Relaxed structures: CoGe

In CoGe, one Ge atom in 16 was replaced by Ga, As or Sn. All runs used one cell of 32 atoms, in which the atoms and the lattice relaxed.

Ga substituting for Ge in CoGe (P213), 1 in 16, relaxed in PBEsol (VASP):
{"group": "R3", "cell": {"a": 12.902, "c": 7.935}, "sites": [["Co", "3a", 0, 0, 0.1447], ["Co", "9b", 0.0448, 0.7034, 0.9541], ["Co", "9b", 0.0472, 0.2061, 0.9557], ["Co", "9b", 0.1313, 0.0099, 0.617], ["Co", "9b", 0.1579, 0.4536, 0.9527], ["Co", "9b", 0.1667, 0.8333, 0.4717], ["Ga", "3a", 0, 0, 0.8408], ["Ge", "9b", 0.0235, 0.8866, 0.3866], ["Ge", "9b", 0.0237, 0.3867, 0.3871], ["Ge", "9b", 0.0302, 0.8122, 0.7214], ["Ge", "9b", 0.1664, 0.8322, 0.1737], ["Ge", "9b", 0.1916, 0.7196, 0.7182]]}

As substituting for Ge in CoGe (P213), 1 in 16, relaxed in PBEsol (VASP):
{"group": "R3", "cell": {"a": 12.943, "c": 7.9}, "sites": [["As", "3a", 0, 0, 0.8383], ["Co", "3a", 0, 0, 0.1333], ["Co", "9b", 0.0454, 0.2024, 0.9528], ["Co", "9b", 0.0475, 0.7045, 0.9538], ["Co", "9b", 0.128, 0.0082, 0.6229], ["Co", "9b", 0.1574, 0.454, 0.9549], ["Co", "9b", 0.1666, 0.8331, 0.4719], ["Ge", "9b", 0.0008, 0.4998, 0.8399], ["Ge", "9b", 0.0231, 0.8867, 0.3865], ["Ge", "9b", 0.0232, 0.3867, 0.3866], ["Ge", "9b", 0.0299, 0.808, 0.7184], ["Ge", "9b", 0.1887, 0.7204, 0.7218]]}

Sn substituting for Ge in CoGe (P213), 1 in 16, relaxed in PBEsol (VASP):
{"group": "R3", "cell": {"a": 12.967, "c": 8.0}, "sites": [["Co", "3a", 0, 0, 0.1522], ["Co", "9b", 0.0467, 0.7061, 0.9536], ["Co", "9b", 0.0467, 0.208, 0.9574], ["Co", "9b", 0.134, 0.0082, 0.6114], ["Co", "9b", 0.1577, 0.4537, 0.9538], ["Co", "9b", 0.1659, 0.8313, 0.4703], ["Ge", "9b", 0.0234, 0.8857, 0.386], ["Ge", "9b", 0.0237, 0.3856, 0.3891], ["Ge", "9b", 0.0319, 0.8093, 0.7169], ["Ge", "9b", 0.1664, 0.8326, 0.1742], ["Ge", "9b", 0.1902, 0.7212, 0.7231], ["Sn", "3a", 0, 0, 0.8405]]}
